Computed properties of InAuCu2Sn8 (I4/mmm)

InAuCu2Sn8 was built from AuCuSn4 (P4/mmm) by replacing 50% of the Au by Ni in an ordered pattern, then replacing Ni by In.

How was it computed?
r2SCAN: meta-GGA DFT (our DFT code), gave the structure
PBEsol: plane-wave DFT (our DFT code), relaxed for itself
SevenNet-l3i5: machine-learned potential, relaxed for itself
N12: plane-wave DFT (VASP), relaxed for itself

Computing times, on virtual CPUs of a shared AMD EPYC server
Method | k-points | One run
r2SCAN (our DFT code) | 6×6×6 | 2.2 min on 1 CPU
PBEsol (our DFT code) | 6×6×6 | 62 s on 1 CPU
N12 (VASP) | 6×6×6 | not given
r2SCAN+rVV10 (our DFT code) | 6×6×6 | 63 s on 2 CPUs
HSE06 (our DFT code) | 6×6×6 | 2.4 min on 16 CPUs
SevenNet-l3i5 | n/a | under 1 s on 1 CPU
One run is the wall time to compute the 12-atom cell from scratch, at fixed geometry with those k-points, plus any analysis of its bands, orbitals and charges, which differs between methods.

N12 is a nonseparable gradient functional of the Minnesota family, fitted to molecules and solids. The density of states is a broadened average over interpolated bands, and can be 20% or more from the value at the Fermi level itself.

Where are the atoms?
data_InAuCu2Sn8
_symmetry_space_group_name_H-M 'I4/mmm'
_symmetry_Int_Tables_number 139
_cell_length_a 6.568
_cell_length_b 6.568
_cell_length_c 13.905
_cell_angle_alpha 90
_cell_angle_beta 90
_cell_angle_gamma 90
loop_
_atom_site_label
_atom_site_fract_x
_atom_site_fract_y
_atom_site_fract_z
Cu1 0 0.5 0.25
Sn1 0.2421 0.2421 0.1358
In1 0 0 0.5
Au1 0 0 0

What does the calculation predict?
Property | r2SCAN | PBEsol | SevenNet-l3i5 | N12
Formation energy (eV/atom) | 0.101 | 0.001 | 0.017 | −0.015
Volume per atom (Å³) | 24.99 | 24.48 | 25.75 | 24.60
Bulk modulus (GPa) | n/a | n/a | 54 | n/a
Density of states within 0.4 eV of E_F (states/eV per atom) | 0.41 | 0.44 | n/a | 0.43
Highest phonon at Γ (cm⁻¹) | 151 | 153 | 129 | n/a

It has no band gap in r2SCAN. It has none in HSE06 either.

What is known of its stability?
At 0 K, r2SCAN finds no imaginary vibration at the zone centre. In r2SCAN it is unstable against its elements.